Crystal record: CaCr2Se4 (P2/m)

The starting structure is a calculated one, made by putting other elements into a structure from the Materials Project or the Crystallography Open Database and relaxing it with the learned potential PET-OMat.

We optimised the atoms and lattice with plane-wave r2SCAN in VASP, keeping the symmetry. We then ran the hybrid HSE06 (VASP) and PBEsol+SOC (VASP) on the result. For comparison we relaxed it with PBEsol (VASP).

Computing times, on virtual CPUs of a shared Intel Xeon server
Method | k-points | One run
r2SCAN (VASP) | 6×10×6 | not given
r2SCAN (GPAW) | 6×10×6 | 6.8 min on 8 CPUs
PBEsol (VASP) | 6×10×6 | not given
PBEsol+SOC (VASP) | 6×10×6 | not given
TPSS (VASP) | 6×10×6 | not given
MGGAC (VASP) | 6×10×6 | not given
PBEsol0 (VASP) | 4×6×3 | not given
HSE06 (VASP) | 4×6×3 | not given
PBEsol+DMFT (w2dynamics) | 10×6×6 | not given
One run is the wall time to compute the 7-atom cell from scratch, at fixed geometry with those k-points, plus any analysis of its bands, orbitals and charges, which differs between methods. DMFT's k-points and times are for primitive cells, which can have fewer atoms, and one run covers its bands and all the iterations of its loop.

Bulk CaCr2Se4 was computed with parallel spins. At its relaxed geometry under PBEsol, the lower of two antiparallel starts ends within 15 meV per magnetic atom, so the true order is left open.

The crystal is monoclinic (P2/m). Its primitive cell in POSCAR format:
CaCr2Se4
1.0
6.3928 0 0.0087
0 3.7828 0
-2.1046 0 6.6315
Ca Cr Se
1 2 4
Direct
0 0 0
0 0.5 0.5
0.5 0 0.5
0.2362 0 0.7066
0.7638 0 0.2934
0.269 0.5 0.2917
0.731 0.5 0.7083

Ca has 6 Se at 2.88 to 2.92 Å; Cr has 6 Se at 2.52 to 2.57 Å.

Property | r2SCAN | HSE06 | PBEsol | PBEsol+SOC
Band gap (eV) | 0.57 | 1.02 | 0.32 | 0.30
Formation energy (eV/atom) | −1.218 | n/a | −0.869 | n/a
Spin moment per atom (μB) | 0.86 | 0.86 | 0.86 | 0.86
Volume per atom (Å³) | 22.92 | n/a | 22.01 | n/a
Harmonic-mean electron mass (m_e) | 0.505 | n/a | 0.469 | n/a
Harmonic-mean hole mass (m_e) | 0.63 | n/a | n/a | n/a

In r2SCAN the valence edge is mainly Se p; the conduction edge is mainly Cr d. The hybrid PBEsol0 in the program VASP disagrees on the band gap, giving 1.59 eV. Dynamical mean-field theory (PBEsol+DMFT in w2dynamics; U = 4.5 eV and J = 0.7 eV on Cr d; a static U of 3 eV on Se p) describes the paramagnet at 600 K. Such results depend on U and J, and a gap is typically 0.6 eV off. The paramagnet is an insulator, whose states are 47% Cr d just below the gap and 56% just above. It has a gap of about 1.0 eV and unscreened d moments of up to 3.3 μB.

At 0 K, the machine-learned potential MACE-MPA-0 finds no imaginary vibration in a supercell of 56 atoms.